Relaxed structures: SiGe

One point defect at a time was put into SiGe: Si vacancy; Si-on-Ge antisite; Ge interstitial. The perfect cell has 32 atoms. Its lattice was held, and the atoms relaxed.

A neutral Si vacancy in SiGe (F-43m), 32-atom cell, relaxed in PBE (Quantum ESPRESSO):
{"group": "I-43m", "cell": {"a": 11.194}, "sites": [["Ge", "8c", 0.1189, 0.1189, 0.1189], ["Ge", "24g", 0.1257, 0.1257, 0.6258], ["Si", "6b", 0, 0, 0.5], ["Si", "24g", 0.0003, 0.2478, 0.2478]]}

A neutral Si-on-Ge antisite in SiGe (F-43m), 32-atom cell, relaxed in PBE (Quantum ESPRESSO):
{"group": "I-43m", "cell": {"a": 11.194}, "sites": [["Ge", "6b", 0, 0, 0.5], ["Ge", "24g", 0.0001, 0.2493, 0.2493], ["Si", "2a", 0, 0, 0], ["Si", "8c", 0.1228, 0.1228, 0.8772], ["Si", "24g", 0.125, 0.3746, 0.6254]]}

A neutral Ge interstitial in SiGe (F-43m), 32-atom cell, relaxed in PBE (Quantum ESPRESSO):
{"group": "I-43m", "cell": {"a": 11.194}, "sites": [["Ge", "2a", 0, 0, 0], ["Ge", "8c", 0.2455, 0.2455, 0.7545], ["Ge", "12d", 0, 0.25, 0.5], ["Ge", "12e", 0, 0, 0.257], ["Si", "8c", 0.1299, 0.1299, 0.1299], ["Si", "24g", 0.1224, 0.3742, 0.3742]]}
